Relaxed structures: TiO2

In TiO2, one Ti atom in 8 was replaced by As, Y or La. All runs used one cell of 24 atoms, in which the atoms and the lattice relaxed.

TiO2 (Pbcn), relaxed in r2SCAN+D3(BJ)-ATM:
{"group": "Pbcn", "cell": {"a": 4.538, "b": 5.5, "c": 4.886}, "sites": [["O", "8d", 0.229, 0.1177, 0.5808], ["Ti", "4c", 0, 0.1757, 0.25]]}

As substituting for Ti in TiO2 (Pbcn), 1 in 8, relaxed in r2SCAN:
24
Lattice="-4.5297 0 -4.9098 4.5066 0 -4.8883 4.5181 -5.4832 0.0107" pbc="T T T"
Ti 2.239 -3.66 -8.568
Ti -0.039 -0.951 -8.585
O 3.264 -2.087 -7.755
O 3.497 -4.812 -7.69
O 1.206 -3.374 -6.948
O 1 -0.588 -6.913
As 4.504 -4.614 -6.113
Ti 2.259 -1.814 -6.115
O -1.235 -3.374 -5.299
O 3.347 -3.417 -5.318
O -1.029 -0.588 -5.334
O 3.461 -0.638 -5.273
O 1.028 -4.847 -4.516
O 5.51 -4.812 -4.536
O 1.221 -2.109 -4.499
O 5.743 -2.087 -4.471
Ti 2.25 -3.716 -3.669
Ti 0.01 -0.951 -3.663
O 3.472 -4.847 -2.822
O 3.28 -2.109 -2.838
O 1.04 -0.638 -2.064
O 1.154 -3.417 -2.02
Ti 4.515 -4.531 -1.214
Ti 2.241 -1.814 -1.223

As substituting for Ti in TiO2 (Pbcn), 1 in 8, relaxed in PBEsol:
24
Lattice="-4.5219 0 -4.897 4.5058 0 -4.8821 4.5138 -5.4754 0.0074" pbc="T T T"
Ti 2.243 -3.655 -8.553
Ti -0.032 -0.951 -8.575
O 3.492 -4.811 -7.7
O 3.267 -2.086 -7.738
O 1.211 -3.371 -6.934
O 1.009 -0.6 -6.913
As 4.504 -4.609 -6.105
Ti 2.261 -1.817 -6.102
O -1.231 -3.371 -5.29
O 3.333 -3.394 -5.298
O -1.029 -0.6 -5.311
O 3.463 -0.635 -5.273
O 1.029 -4.838 -4.506
O 5.516 -4.811 -4.509
O 1.221 -2.101 -4.491
O 5.74 -2.086 -4.472
Ti 2.251 -3.708 -3.663
Ti 0.012 -0.951 -3.649
O 3.473 -4.838 -2.821
O 3.28 -2.101 -2.836
O 1.039 -0.635 -2.054
O 1.169 -3.394 -2.029
Ti 4.512 -4.524 -1.215
Ti 2.241 -1.817 -1.225

As substituting for Ti in TiO2 (Pbcn), 1 in 8, relaxed in r2SCAN+D3(BJ)-ATM:
24
Lattice="-4.521 0 -4.9017 4.4972 0 -4.8796 4.5091 -5.4712 0.011" pbc="T T T"
Ti 2.234 -3.654 -8.553
Ti -0.039 -0.949 -8.57
O 3.489 -4.802 -7.674
O 3.258 -2.085 -7.742
O 1.201 -3.364 -6.937
O 0.998 -0.584 -6.9
As 4.494 -4.605 -6.102
Ti 2.255 -1.811 -6.104
O -1.231 -3.364 -5.289
O 3.342 -3.409 -5.309
O -1.028 -0.584 -5.326
O 3.451 -0.633 -5.263
O 1.027 -4.839 -4.509
O 5.499 -4.802 -4.53
O 1.217 -2.107 -4.492
O 5.73 -2.085 -4.463
Ti 2.246 -3.707 -3.662
Ti 0.009 -0.949 -3.657
O 3.464 -4.839 -2.816
O 3.274 -2.107 -2.833
O 1.04 -0.633 -2.062
O 1.149 -3.409 -2.016
Ti 4.506 -4.522 -1.212
Ti 2.236 -1.811 -1.22

As substituting for Ti in TiO2 (Pbcn), 1 in 8, relaxed in HSE06:
24
Lattice="-4.5151 0 -4.8932 4.4933 0 -4.873 4.5042 -5.4617 0.0101" pbc="T T T"
Ti -0.036 -0.944 -8.554
Ti 2.233 -3.641 -8.54
O 3.489 -4.796 -7.668
O 3.252 -2.078 -7.73
O 1.208 -3.365 -6.925
O 0.996 -0.589 -6.892
As 4.491 -4.598 -6.094
Ti 2.254 -1.808 -6.094
O -1.235 -3.365 -5.283
O 3.331 -3.402 -5.298
O -1.024 -0.589 -5.316
O 3.456 -0.639 -5.259
O 1.023 -4.825 -4.502
O 5.492 -4.796 -4.519
O 1.219 -2.098 -4.486
O 5.729 -2.078 -4.457
Ti 2.244 -3.698 -3.657
Ti 0.009 -0.944 -3.653
O 3.465 -4.825 -2.813
O 3.269 -2.098 -2.829
O 1.032 -0.639 -2.055
O 1.157 -3.402 -2.016
Ti 4.501 -4.515 -1.211
Ti 2.234 -1.808 -1.221

Y substituting for Ti in TiO2 (Pbcn), 1 in 8, spin-polarized, relaxed in r2SCAN:
24
Lattice="-4.5833 0 -4.9485 4.6873 0 -5.0462 4.6353 -5.5702 -0.0488" pbc="T T T"
Ti 2.409 -3.712 -8.77
Ti 0.103 -1.021 -8.81
O 3.61 -4.998 -8.172
O 3.493 -2.216 -7.858
O 1.179 -0.737 -7.222
O 1.345 -3.483 -7.095
Y 4.7 -4.532 -6.296
Ti 2.37 -1.806 -6.239
O 3.643 -0.654 -5.518
O -1.215 -3.483 -5.399
O 3.268 -3.283 -5.316
O -1.05 -0.737 -5.271
O 5.908 -2.216 -4.733
O 1.082 -4.895 -4.59
O 1.247 -2.049 -4.614
O 5.79 -4.998 -4.419
Ti 2.357 -3.741 -3.772
Ti 0.027 -1.021 -3.683
O 3.631 -4.895 -2.955
O 3.466 -2.049 -2.93
O 1.446 -3.283 -2.229
O 1.071 -0.654 -2.027
Ti 4.648 -4.572 -1.298
Ti 2.344 -1.806 -1.306

Y substituting for Ti in TiO2 (Pbcn), 1 in 8, spin-polarized, relaxed in PBEsol:
24
Lattice="-4.5726 0 -4.9257 4.6879 0 -5.0336 4.6303 -5.5448 -0.054" pbc="T T T"
Ti 0.099 -1.013 -8.774
Ti 2.416 -3.728 -8.741
O 3.624 -4.972 -8.139
O 3.494 -2.192 -7.835
O 1.179 -0.733 -7.195
O 1.361 -3.466 -7.066
Y 4.702 -4.514 -6.279
Ti 2.377 -1.8 -6.237
O 3.65 -0.646 -5.504
O -1.217 -3.466 -5.384
O 3.28 -3.263 -5.301
O -1.035 -0.733 -5.254
O 5.91 -2.192 -4.722
O 1.094 -4.872 -4.585
O 1.256 -2.049 -4.605
O 5.781 -4.972 -4.418
Ti 2.358 -3.731 -3.762
Ti 0.045 -1.013 -3.675
O 3.623 -4.872 -2.939
O 3.461 -2.049 -2.919
O 1.437 -3.263 -2.223
O 1.066 -0.646 -2.02
Ti 4.645 -4.552 -1.299
Ti 2.34 -1.8 -1.286

Y substituting for Ti in TiO2 (Pbcn), 1 in 8, spin-polarized, relaxed in r2SCAN+D3(BJ)-ATM:
24
Lattice="-4.5737 0 -4.9375 4.6817 0 -5.039 4.6277 -5.5547 -0.0507" pbc="T T T"
Ti 2.408 -3.7 -8.755
Ti 0.105 -1.019 -8.798
O 3.606 -4.988 -8.158
O 3.492 -2.214 -7.842
O 1.182 -0.731 -7.211
O 1.346 -3.469 -7.083
Y 4.695 -4.516 -6.286
Ti 2.363 -1.801 -6.229
O 3.638 -0.649 -5.51
O -1.211 -3.469 -5.388
O 3.268 -3.271 -5.305
O -1.047 -0.731 -5.26
O 5.898 -2.214 -4.73
O 1.083 -4.885 -4.582
O 1.245 -2.048 -4.609
O 5.785 -4.988 -4.414
Ti 2.354 -3.732 -3.767
Ti 0.03 -1.019 -3.673
O 3.626 -4.885 -2.951
O 3.463 -2.048 -2.924
O 1.441 -3.271 -2.228
O 1.071 -0.649 -2.023
Ti 4.641 -4.559 -1.298
Ti 2.345 -1.801 -1.304

Y substituting for Ti in TiO2 (Pbcn), 1 in 8, spin-polarized, relaxed in HSE06:
24
Lattice="-4.5466 0 -4.9211 4.6655 0 -5.0328 4.606 -5.5706 -0.0559" pbc="T T T"
Ti 0.131 -1.026 -8.802
Ti 2.407 -3.629 -8.738
O 3.563 -4.991 -8.168
O 3.481 -2.222 -7.827
O 1.176 -0.739 -7.193
O 1.342 -3.476 -7.062
Y 4.68 -4.546 -6.277
Ti 2.328 -1.815 -6.18
O 3.622 -0.664 -5.5
O -1.193 -3.476 -5.38
O 3.254 -3.295 -5.296
O -1.028 -0.739 -5.249
O 5.88 -2.222 -4.727
O 1.069 -4.905 -4.562
O 1.244 -2.035 -4.587
O 5.798 -4.991 -4.386
Ti 2.348 -3.758 -3.761
Ti 0.017 -1.026 -3.64
O 3.626 -4.905 -2.959
O 3.451 -2.035 -2.934
O 1.442 -3.295 -2.225
O 1.074 -0.664 -2.022
Ti 4.621 -4.576 -1.3
Ti 2.368 -1.815 -1.342

La substituting for Ti in TiO2 (Pbcn), 1 in 8, spin-polarized, relaxed in r2SCAN:
24
Lattice="-4.5684 0 -4.9524 4.758 0 -5.1306 4.6632 -5.6172 -0.0891" pbc="T T T"
Ti 2.498 -3.685 -8.867
Ti 0.14 -1.07 -8.949
O 3.656 -5.077 -8.39
O 3.601 -2.304 -7.913
O 1.287 -0.768 -7.378
O 1.431 -3.519 -7.145
La 4.782 -4.491 -6.391
Ti 2.383 -1.818 -6.324
O 3.704 -0.661 -5.635
O -1.194 -3.519 -5.459
O 3.297 -3.229 -5.293
O -1.05 -0.768 -5.226
O 5.962 -2.304 -4.869
O 1.251 -2.012 -4.708
O 1.113 -4.942 -4.64
O 5.908 -5.077 -4.392
Ti 2.403 -3.831 -3.826
Ti 0.097 -1.07 -3.655
O 3.692 -4.942 -3.011
O 3.554 -2.012 -2.943
O 1.508 -3.229 -2.358
O 1.101 -0.661 -2.016
Ti 4.687 -4.601 -1.349
Ti 2.423 -1.818 -1.327

La substituting for Ti in TiO2 (Pbcn), 1 in 8, spin-polarized, relaxed in PBEsol:
24
Lattice="-4.5539 0 -4.9338 4.7633 0 -5.13 4.6586 -5.5645 -0.0981" pbc="T T T"
Ti 2.513 -3.705 -8.855
Ti 0.126 -1.06 -8.914
O 3.712 -5.03 -8.368
O 3.605 -2.274 -7.902
O 1.293 -0.749 -7.37
O 1.47 -3.498 -7.133
La 4.789 -4.439 -6.388
Ti 2.413 -1.807 -6.364
O 3.719 -0.642 -5.636
O 3.337 -3.171 -5.266
O -1.031 -0.749 -5.21
O 5.974 -2.274 -4.874
O 1.139 -4.896 -4.654
O 1.26 -2.013 -4.735
O 5.867 -5.03 -4.408
Ti 2.408 -3.791 -3.823
Ti 0.136 -1.06 -3.665
O 3.677 -4.896 -2.992
O 3.556 -2.013 -2.911
O 1.479 -3.171 -2.38
O 1.097 -0.642 -2.011
Ti 4.685 -4.564 -1.356
Ti 2.403 -1.807 -1.282
O 3.346 -3.498 -0.513

La substituting for Ti in TiO2 (Pbcn), 1 in 8, spin-polarized, relaxed in r2SCAN+D3(BJ)-ATM:
24
Lattice="-4.5541 0 -4.9407 4.7538 0 -5.1283 4.6539 -5.5972 -0.0938" pbc="T T T"
Ti 2.502 -3.667 -8.857
Ti 0.145 -1.066 -8.94
O 3.654 -5.064 -8.381
O 3.603 -2.298 -7.903
O 1.291 -0.761 -7.372
O 1.438 -3.503 -7.137
La 4.779 -4.474 -6.387
Ti 2.38 -1.813 -6.319
O 3.701 -0.653 -5.632
O -1.188 -3.503 -5.449
O 3.304 -3.213 -5.285
O -1.041 -0.761 -5.214
O 5.955 -2.298 -4.871
O 1.253 -2.013 -4.705
O 1.116 -4.928 -4.636
O 5.903 -5.064 -4.392
Ti 2.402 -3.813 -3.823
Ti 0.105 -1.066 -3.646
O 3.688 -4.928 -3.009
O 3.551 -2.013 -2.94
O 1.5 -3.213 -2.36
O 1.103 -0.653 -2.013
Ti 4.679 -4.586 -1.352
Ti 2.423 -1.813 -1.327

La substituting for Ti in TiO2 (Pbcn), 1 in 8, spin-polarized, relaxed in HSE06:
24
Lattice="-4.5438 0 -4.9254 4.7323 0 -5.1026 4.638 -5.6293 -0.0886" pbc="T T T"
Ti 0.146 -1.075 -8.923
Ti 2.484 -3.635 -8.819
O 3.573 -5.076 -8.345
O 3.586 -2.303 -7.868
O 1.269 -0.773 -7.324
O 1.409 -3.512 -7.098
La 4.756 -4.503 -6.356
Ti 2.332 -1.825 -6.256
O 3.676 -0.675 -5.597
O -1.173 -3.512 -5.437
O 3.262 -3.256 -5.271
O -1.034 -0.773 -5.211
O 5.926 -2.303 -4.844
O 1.237 -2.01 -4.665
O 1.092 -4.964 -4.606
O 5.939 -5.076 -4.367
Ti 2.39 -3.864 -3.805
Ti 0.09 -1.075 -3.612
O 3.688 -4.964 -3.004
O 3.543 -2.01 -2.944
O 1.518 -3.256 -2.339
O 1.103 -0.675 -2.013
Ti 2.447 -1.825 -1.354
Ti 4.662 -4.611 -1.342
